MnCo2Ge (P4/mmm)

The starting structure is a calculated one from the Open Quantum Materials Database.

Our DFT code relaxed the cell in PBEsol, with our DFT code's soft PAW datasets, plane waves to 420 eV, Gaussian smearing of 0.1 eV. That geometry also served for MVS (VASP). A copy was also relaxed with the machine-learned potential PET-OMat-S and r2SCAN (our DFT code).

Computing times, on virtual CPUs of a shared AMD EPYC server
Method | k-points | One run
PBEsol (our DFT code) | 9×9×12 | 43 s on 1 CPU
MVS (VASP) | 9×9×12 | not given
r2SCAN (our DFT code) | 9×9×12 | 36 s on 1 CPU
HSEsol (our DFT code) | 9×9×11 | 40 s on 8 CPUs
PET-OMat-S | n/a | under 1 s on 1 CPU
PBEsol+DMFT (w2dynamics) | 12×10×10 | not given
One run is the wall time to compute the 4-atom cell from scratch, at fixed geometry with those k-points, plus any analysis of its bands, orbitals and charges, which differs between methods. DMFT's k-points and times are for primitive cells, which can have fewer atoms, and one run covers its bands and all the iterations of its loop.

The formation energy's elemental references include antiferromagnetic fcc Mn. MVS is the meta-GGA “made very simple”, a forerunner of SCAN. The density of states is a broadened average over interpolated bands, and can be 20% or more from the value at the Fermi level itself. Bulk MnCo2Ge was computed with parallel spins. At its relaxed geometry under PBEsol, one antiparallel start ends about 100 meV per magnetic atom higher, and no other order was tried.

data_MnCo2Ge
_symmetry_space_group_name_H-M 'P4/mmm'
_symmetry_Int_Tables_number 123
_cell_length_a 3.898
_cell_length_b 3.898
_cell_length_c 2.997
_cell_angle_alpha 90
_cell_angle_beta 90
_cell_angle_gamma 90
loop_
_atom_site_label
_atom_site_fract_x
_atom_site_fract_y
_atom_site_fract_z
Mn1 0 0 0
Co1 0 0.5 0.5
Ge1 0.5 0.5 0

Property | PBEsol | PET-OMat-S | MVS | r2SCAN
Formation energy (eV/atom) | −0.206 | −0.208 | n/a | −0.222
Bulk modulus (GPa) | 221 | 178 | n/a | 207
Density of states within 0.4 eV of E_F (states/eV per atom) | 0.48 | n/a | 0.71 | 0.45
Shear modulus (GPa) | 94 | 88 | n/a | 105

In Quantum ESPRESSO, PBEsol gives a density of states within 0.4 eV of E_F of 0.52 states/eV per atom. The hybrid HSE06 in our DFT code has no result, as it relaxes the crystal to another structure.

A sample of this composition has been made, with a cell that fits Fm-3m (quoted by Westerholt et al., 2005).

At 0 K, PBEsol finds no imaginary vibration at the zone centre.